Relaxed structures: Pt4Mg3In5

In Pt4Mg3In5, every Pt atom was replaced by Ni, Pd, Ir or Au. Each began in the structure of Pt4Mg3In5, and the atoms and the lattice relaxed within its symmetry.

Pt4Mg3In5 (P-43m), relaxed in LDA (VASP):
{"group": "P-43m", "cell": {"a": 6.266}, "sites": [["In", "1a", 0, 0, 0], ["In", "1b", 0.5, 0.5, 0.5], ["In", "3d", 0, 0, 0.5], ["Mg", "3c", 0, 0.5, 0.5], ["Pt", "4e", 0.2501, 0.2501, 0.7499]]}

Pt4Mg3In5 (P-43m), relaxed in OFR2 (VASP):
{"group": "P-43m", "cell": {"a": 6.31}, "sites": [["In", "1a", 0, 0, 0], ["In", "1b", 0.5, 0.5, 0.5], ["In", "3d", 0, 0, 0.5], ["Mg", "3c", 0, 0.5, 0.5], ["Pt", "4e", 0.2502, 0.2502, 0.7498]]}

Pt4Mg3In5 (P-43m), relaxed in r2SCAN+rVV10 (our DFT code):
{"group": "P-43m", "cell": {"a": 6.318}, "sites": [["In", "1a", 0, 0, 0], ["In", "1b", 0.5, 0.5, 0.5], ["In", "3d", 0, 0, 0.5], ["Mg", "3c", 0, 0.5, 0.5], ["Pt", "4e", 0.25, 0.25, 0.75]]}

Pt4Mg3In5 (P-43m), relaxed in HISS (our DFT code):
{"group": "P-43m", "cell": {"a": 6.337}, "sites": [["In", "1a", 0, 0, 0], ["In", "1b", 0.5, 0.5, 0.5], ["In", "3d", 0, 0, 0.5], ["Mg", "3c", 0, 0.5, 0.5], ["Pt", "4e", 0.2494, 0.2494, 0.7506]]}

Pt4Mg3In5 (P-43m), relaxed in rev-vdW-DF2 (CP2K):
{"group": "P-43m", "cell": {"a": 6.405}, "sites": [["In", "1a", 0, 0, 0], ["In", "1b", 0.5, 0.5, 0.5], ["In", "3d", 0, 0, 0.5], ["Mg", "3c", 0, 0.5, 0.5], ["Pt", "4e", 0.2504, 0.2504, 0.7496]]}

Ni4Mg3In5 (P-43m), relaxed in PBEsol (our DFT code):
{"group": "P-43m", "cell": {"a": 6.092}, "sites": [["In", "1a", 0, 0, 0], ["In", "1b", 0.5, 0.5, 0.5], ["In", "3d", 0, 0, 0.5], ["Mg", "3c", 0, 0.5, 0.5], ["Ni", "4e", 0.2479, 0.2479, 0.7521]]}

Ni4Mg3In5 (P-43m), relaxed in LDA (VASP):
{"group": "P-43m", "cell": {"a": 6.02}, "sites": [["In", "1a", 0, 0, 0], ["In", "1b", 0.5, 0.5, 0.5], ["In", "3d", 0, 0, 0.5], ["Mg", "3c", 0, 0.5, 0.5], ["Ni", "4e", 0.2483, 0.2483, 0.7517]]}

Ni4Mg3In5 (P-43m), relaxed in OFR2 (VASP):
{"group": "P-43m", "cell": {"a": 6.088}, "sites": [["In", "1a", 0, 0, 0], ["In", "1b", 0.5, 0.5, 0.5], ["In", "3d", 0, 0, 0.5], ["Mg", "3c", 0, 0.5, 0.5], ["Ni", "4e", 0.2481, 0.2481, 0.7519]]}

Ni4Mg3In5 (P-43m), relaxed in r2SCAN+rVV10 (our DFT code):
{"group": "P-43m", "cell": {"a": 6.097}, "sites": [["In", "1a", 0, 0, 0], ["In", "1b", 0.5, 0.5, 0.5], ["In", "3d", 0, 0, 0.5], ["Mg", "3c", 0, 0.5, 0.5], ["Ni", "4e", 0.2479, 0.2479, 0.7521]]}

Ni4Mg3In5 (P-43m), relaxed in HISS (our DFT code):
{"group": "P-43m", "cell": {"a": 6.11}, "sites": [["In", "1a", 0, 0, 0], ["In", "1b", 0.5, 0.5, 0.5], ["In", "3d", 0, 0, 0.5], ["Mg", "3c", 0, 0.5, 0.5], ["Ni", "4e", 0.2476, 0.2476, 0.7524]]}

Pd4Mg3In5 (P-43m), relaxed in PBEsol (our DFT code):
{"group": "P-43m", "cell": {"a": 6.31}, "sites": [["In", "1a", 0, 0, 0], ["In", "1b", 0.5, 0.5, 0.5], ["In", "3d", 0, 0, 0.5], ["Mg", "3c", 0, 0.5, 0.5], ["Pd", "4e", 0.2498, 0.2498, 0.7502]]}

Pd4Mg3In5 (P-43m), relaxed in LDA (VASP):
{"group": "P-43m", "cell": {"a": 6.246}, "sites": [["In", "1a", 0, 0, 0], ["In", "1b", 0.5, 0.5, 0.5], ["In", "3d", 0, 0, 0.5], ["Mg", "3c", 0, 0.5, 0.5], ["Pd", "4e", 0.2499, 0.2499, 0.7501]]}

Pd4Mg3In5 (P-43m), relaxed in OFR2 (VASP):
{"group": "P-43m", "cell": {"a": 6.3}, "sites": [["In", "1a", 0, 0, 0], ["In", "1b", 0.5, 0.5, 0.5], ["In", "3d", 0, 0, 0.5], ["Mg", "3c", 0, 0.5, 0.5], ["Pd", "4e", 0.25, 0.25, 0.75]]}

Pd4Mg3In5 (P-43m), relaxed in r2SCAN+rVV10 (our DFT code):
{"group": "P-43m", "cell": {"a": 6.315}, "sites": [["In", "1a", 0, 0, 0], ["In", "1b", 0.5, 0.5, 0.5], ["In", "3d", 0, 0, 0.5], ["Mg", "3c", 0, 0.5, 0.5], ["Pd", "4e", 0.25, 0.25, 0.75]]}

Pd4Mg3In5 (P-43m), relaxed in HISS (our DFT code):
{"group": "P-43m", "cell": {"a": 6.348}, "sites": [["In", "1a", 0, 0, 0], ["In", "1b", 0.5, 0.5, 0.5], ["In", "3d", 0, 0, 0.5], ["Mg", "3c", 0, 0.5, 0.5], ["Pd", "4e", 0.2497, 0.2497, 0.7503]]}

Ir4Mg3In5 (P-43m), relaxed in PBEsol (our DFT code):
{"group": "P-43m", "cell": {"a": 6.266}, "sites": [["In", "1a", 0, 0, 0], ["In", "1b", 0.5, 0.5, 0.5], ["In", "3d", 0, 0, 0.5], ["Ir", "4e", 0.2493, 0.2493, 0.7507], ["Mg", "3c", 0, 0.5, 0.5]]}

Ir4Mg3In5 (P-43m), relaxed in LDA (VASP):
{"group": "P-43m", "cell": {"a": 6.218}, "sites": [["In", "1a", 0, 0, 0], ["In", "1b", 0.5, 0.5, 0.5], ["In", "3d", 0, 0, 0.5], ["Ir", "4e", 0.2495, 0.2495, 0.7505], ["Mg", "3c", 0, 0.5, 0.5]]}

Ir4Mg3In5 (P-43m), relaxed in OFR2 (VASP):
{"group": "P-43m", "cell": {"a": 6.26}, "sites": [["In", "1a", 0, 0, 0], ["In", "1b", 0.5, 0.5, 0.5], ["In", "3d", 0, 0, 0.5], ["Ir", "4e", 0.2495, 0.2495, 0.7505], ["Mg", "3c", 0, 0.5, 0.5]]}

Ir4Mg3In5 (P-43m), relaxed in r2SCAN+rVV10 (our DFT code):
{"group": "P-43m", "cell": {"a": 6.266}, "sites": [["In", "1a", 0, 0, 0], ["In", "1b", 0.5, 0.5, 0.5], ["In", "3d", 0, 0, 0.5], ["Ir", "4e", 0.2494, 0.2494, 0.7506], ["Mg", "3c", 0, 0.5, 0.5]]}

Ir4Mg3In5 (P-43m), relaxed in HISS (our DFT code):
{"group": "P-43m", "cell": {"a": 6.271}, "sites": [["In", "1a", 0, 0, 0], ["In", "1b", 0.5, 0.5, 0.5], ["In", "3d", 0, 0, 0.5], ["Ir", "4e", 0.249, 0.249, 0.751], ["Mg", "3c", 0, 0.5, 0.5]]}

Au4Mg3In5 (P-43m), relaxed in PBEsol (our DFT code):
{"group": "P-43m", "cell": {"a": 6.448}, "sites": [["Au", "4e", 0.2521, 0.2521, 0.7479], ["In", "1a", 0, 0, 0], ["In", "1b", 0.5, 0.5, 0.5], ["In", "3d", 0, 0, 0.5], ["Mg", "3c", 0, 0.5, 0.5]]}

Au4Mg3In5 (P-43m), relaxed in LDA (VASP):
{"group": "P-43m", "cell": {"a": 6.384}, "sites": [["Au", "4e", 0.2521, 0.2521, 0.7479], ["In", "1a", 0, 0, 0], ["In", "1b", 0.5, 0.5, 0.5], ["In", "3d", 0, 0, 0.5], ["Mg", "3c", 0, 0.5, 0.5]]}

Au4Mg3In5 (P-43m), relaxed in OFR2 (VASP):
{"group": "P-43m", "cell": {"a": 6.433}, "sites": [["Au", "4e", 0.2524, 0.2524, 0.7476], ["In", "1a", 0, 0, 0], ["In", "1b", 0.5, 0.5, 0.5], ["In", "3d", 0, 0, 0.5], ["Mg", "3c", 0, 0.5, 0.5]]}

Au4Mg3In5 (P-43m), relaxed in r2SCAN+rVV10 (our DFT code):
{"group": "P-43m", "cell": {"a": 6.446}, "sites": [["Au", "4e", 0.2522, 0.2522, 0.7478], ["In", "1a", 0, 0, 0], ["In", "1b", 0.5, 0.5, 0.5], ["In", "3d", 0, 0, 0.5], ["Mg", "3c", 0, 0.5, 0.5]]}

Au4Mg3In5 (P-43m), relaxed in HSE06 (our DFT code):
{"group": "P-43m", "cell": {"a": 6.496}, "sites": [["Au", "4e", 0.2521, 0.2521, 0.7479], ["In", "1a", 0, 0, 0], ["In", "1b", 0.5, 0.5, 0.5], ["In", "3d", 0, 0, 0.5], ["Mg", "3c", 0, 0.5, 0.5]]}

Au4Mg3In5 (P-43m), relaxed in HISS (our DFT code):
{"group": "P-43m", "cell": {"a": 6.479}, "sites": [["Au", "4e", 0.2516, 0.2516, 0.7484], ["In", "1a", 0, 0, 0], ["In", "1b", 0.5, 0.5, 0.5], ["In", "3d", 0, 0, 0.5], ["Mg", "3c", 0, 0.5, 0.5]]}

Au4Mg3In5 (P-43m), relaxed in rev-vdW-DF2 (CP2K):
{"group": "P-43m", "cell": {"a": 6.538}, "sites": [["Au", "4e", 0.2525, 0.2525, 0.7475], ["In", "1a", 0, 0, 0], ["In", "1b", 0.5, 0.5, 0.5], ["In", "3d", 0, 0, 0.5], ["Mg", "3c", 0, 0.5, 0.5]]}

Ni4Mg3In5 (P-43m), held on the lattice of Pt4Mg3In5, relaxed in r2SCAN (our DFT code):
{"group": "P-43m", "cell": {"a": 6.344}, "sites": [["In", "1a", 0, 0, 0], ["In", "1b", 0.5, 0.5, 0.5], ["In", "3d", 0, 0, 0.5], ["Mg", "3c", 0, 0.5, 0.5], ["Ni", "4e", 0.2456, 0.2456, 0.7544]]}

Ni4Mg3In5 (P-43m), held on the lattice of Pt4Mg3In5, relaxed in PBEsol (our DFT code):
{"group": "P-43m", "cell": {"a": 6.318}, "sites": [["In", "1a", 0, 0, 0], ["In", "1b", 0.5, 0.5, 0.5], ["In", "3d", 0, 0, 0.5], ["Mg", "3c", 0, 0.5, 0.5], ["Ni", "4e", 0.2456, 0.2456, 0.7544]]}

Ni4Mg3In5 (P-43m), held on the lattice of Pt4Mg3In5, relaxed in LDA (VASP):
{"group": "P-43m", "cell": {"a": 6.266}, "sites": [["In", "1a", 0, 0, 0], ["In", "1b", 0.5, 0.5, 0.5], ["In", "3d", 0, 0, 0.5], ["Mg", "3c", 0, 0.5, 0.5], ["Ni", "4e", 0.2457, 0.2457, 0.7543]]}

Ni4Mg3In5 (P-43m), held on the lattice of Pt4Mg3In5, relaxed in OFR2 (VASP):
{"group": "P-43m", "cell": {"a": 6.31}, "sites": [["In", "1a", 0, 0, 0], ["In", "1b", 0.5, 0.5, 0.5], ["In", "3d", 0, 0, 0.5], ["Mg", "3c", 0, 0.5, 0.5], ["Ni", "4e", 0.2462, 0.2462, 0.7538]]}

Ni4Mg3In5 (P-43m), held on the lattice of Pt4Mg3In5, relaxed in r2SCAN+rVV10 (our DFT code):
{"group": "P-43m", "cell": {"a": 6.318}, "sites": [["In", "1a", 0, 0, 0], ["In", "1b", 0.5, 0.5, 0.5], ["In", "3d", 0, 0, 0.5], ["Mg", "3c", 0, 0.5, 0.5], ["Ni", "4e", 0.2457, 0.2457, 0.7543]]}

Ni4Mg3In5 (P-43m), held on the lattice of Pt4Mg3In5, relaxed in HISS (our DFT code):
{"group": "P-43m", "cell": {"a": 6.337}, "sites": [["In", "1a", 0, 0, 0], ["In", "1b", 0.5, 0.5, 0.5], ["In", "3d", 0, 0, 0.5], ["Mg", "3c", 0, 0.5, 0.5], ["Ni", "4e", 0.2452, 0.2452, 0.7548]]}
